Relaxed structures: LuGaO3

A uniaxial stress strained LuGaO3 along [1-100]. Positive strain is tensile. Indices refer to the conventional cell of the ordered crystal (P63/mmc). The atoms and the rest of the lattice relaxed, so that the only stress is the imposed one.

LuGaO3 (P63/mmc), -1.2% uniaxial strain along [1-100], relaxed in PBEsol (VASP):
{"group": "Cmcm", "cell": {"a": 3.428, "b": 5.849, "c": 11.625}, "sites": [["Ga", "4c", 0, 0.3325, 0.75], ["Lu", "4a", 0, 0, 0], ["O", "4c", 0, 0.0025, 0.25], ["O", "8f", 0, 0.3347, 0.5855]]}

LuGaO3 (P63/mmc), -2.4% uniaxial strain along [1-100], relaxed in PBEsol (VASP):
{"group": "Cmcm", "cell": {"a": 3.439, "b": 5.778, "c": 11.681}, "sites": [["Ga", "4c", 0, 0.3316, 0.75], ["Lu", "4a", 0, 0, 0], ["O", "4c", 0, 0.0053, 0.25], ["O", "8f", 0, 0.3361, 0.5858]]}

LuGaO3 (P63/mmc), -3.6% uniaxial strain along [1-100], relaxed in PBEsol (VASP):
{"group": "Cmcm", "cell": {"a": 3.453, "b": 5.707, "c": 11.733}, "sites": [["Ga", "4c", 0, 0.3306, 0.75], ["Lu", "4a", 0, 0, 0], ["O", "4c", 0, 0.0084, 0.25], ["O", "8f", 0, 0.3378, 0.5862]]}

LuGaO3 (P63/mmc), -3.6% uniaxial strain along [1-100], other dimensions held, relaxed in PBEsol (VASP):
{"group": "Cmcm", "cell": {"a": 3.418, "b": 5.707, "c": 11.563}, "sites": [["Ga", "4c", 0, 0.3314, 0.75], ["Lu", "4a", 0, 0, 0], ["O", "4c", 0, 0.0066, 0.25], ["O", "8f", 0, 0.337, 0.5859]]}
